Relaxed structures: InGa2SbAs2

One point defect at a time was put into InGa2SbAs2: Sb vacancy; Ga-on-As antisite (next to 3 Ga and 1 In); Ga interstitial. The perfect cell has 24 atoms. Its lattice was held, and the atoms relaxed.

A neutral Sb vacancy in InGa2SbAs2 (P3m1), 24-atom cell, relaxed in PBE+D3 (CP2K):
{"group": "P3m1", "cell": {"a": 8.537, "c": 10.452}, "sites": [["As", "1b", "1/3", "2/3", 0.9137], ["As", "1c", "2/3", "1/3", 0.25], ["As", "3d", 0.1686, 0.3372, 0.2618], ["As", "3d", 0.3278, 0.1639, 0.9058], ["Ga", "1a", 0, 0, 0.3025], ["Ga", "1b", "1/3", "2/3", 0.6718], ["Ga", "3d", 0.2855, 0.1427, 0.6656], ["Ga", "3d", 0.5035, 0.007, 0.3351], ["In", "1c", "2/3", "1/3", 0.9888], ["In", "3d", 0.1657, 0.3314, 0.0034], ["Sb", "3d", 0.5033, 0.0065, 0.5917]]}

A neutral Ga-on-As antisite (next to 3 Ga and 1 In) in InGa2SbAs2 (P3m1), 24-atom cell, relaxed in LDA (VASP):
{"group": "P3m1", "cell": {"a": 8.357, "c": 10.246}, "sites": [["As", "1c", "2/3", "1/3", 0.9156], ["As", "3d", 0.1652, 0.3304, 0.9086], ["As", "3d", 0.5009, 0.0018, 0.2577], ["Ga", "1a", 0, 0, 0.2623], ["Ga", "1b", "1/3", "2/3", 0.3239], ["Ga", "1c", "2/3", "1/3", 0.6813], ["Ga", "3d", 0.1661, 0.3322, 0.6729], ["Ga", "3d", 0.3283, 0.1641, 0.3212], ["In", "1a", 0, 0, 0.0095], ["In", "3d", 0.0037, 0.5019, 0.0022], ["Sb", "1b", "1/3", "2/3", 0.5809], ["Sb", "3d", 0.3368, 0.1684, 0.5796]]}

A neutral Ga-on-As antisite (next to 3 Ga and 1 In) in InGa2SbAs2 (P3m1), 24-atom cell, relaxed in PBE+D3 (CP2K):
{"group": "P3m1", "cell": {"a": 8.537, "c": 10.452}, "sites": [["As", "1c", "2/3", "1/3", 0.9176], ["As", "3d", 0.1659, 0.3317, 0.9091], ["As", "3d", 0.5009, 0.0017, 0.2572], ["Ga", "1a", 0, 0, 0.2596], ["Ga", "1b", "1/3", "2/3", 0.3221], ["Ga", "1c", "2/3", "1/3", 0.6837], ["Ga", "3d", 0.1661, 0.3323, 0.6724], ["Ga", "3d", 0.3292, 0.1646, 0.3217], ["In", "1a", 0, 0, 0.0055], ["In", "3d", 0.0038, 0.5019, 0.0023], ["Sb", "1b", "1/3", "2/3", 0.5805], ["Sb", "3d", 0.3371, 0.1685, 0.5809]]}

A neutral Ga interstitial in InGa2SbAs2 (P3m1), 24-atom cell, relaxed in LDA (VASP):
{"group": "P3m1", "cell": {"a": 8.357, "c": 10.246}, "sites": [["As", "1a", 0, 0, 0.9216], ["As", "1b", "1/3", "2/3", 0.2453], ["As", "3d", 0.338, 0.169, 0.2574], ["As", "3d", 0.5012, 0.0023, 0.9096], ["Ga", "1a", 0, 0, 0.4172], ["Ga", "1a", 0, 0, 0.6874], ["Ga", "1c", "2/3", "1/3", 0.324], ["Ga", "3d", 0.1726, 0.3452, 0.3215], ["Ga", "3d", 0.5027, 0.0054, 0.6746], ["In", "1b", "1/3", "2/3", 0.9915], ["In", "3d", 0.3365, 0.1683, 0.0035], ["Sb", "1c", "2/3", "1/3", 0.579], ["Sb", "3d", 0.1688, 0.3375, 0.5847]]}

A neutral Ga interstitial in InGa2SbAs2 (P3m1), 24-atom cell, relaxed in PBE+D3 (CP2K):
{"group": "P3m1", "cell": {"a": 8.537, "c": 10.452}, "sites": [["As", "1a", 0, 0, 0.9243], ["As", "1b", "1/3", "2/3", 0.2442], ["As", "3d", 0.3371, 0.1686, 0.2575], ["As", "3d", 0.5013, 0.0027, 0.9094], ["Ga", "1a", 0, 0, 0.4159], ["Ga", "1a", 0, 0, 0.6905], ["Ga", "1c", "2/3", "1/3", 0.3224], ["Ga", "3d", 0.1736, 0.3472, 0.3219], ["Ga", "3d", 0.5029, 0.0058, 0.6731], ["In", "1b", "1/3", "2/3", 0.99], ["In", "3d", 0.3371, 0.1685, 0.0038], ["Sb", "1c", "2/3", "1/3", 0.5782], ["Sb", "3d", 0.1681, 0.3362, 0.5858]]}
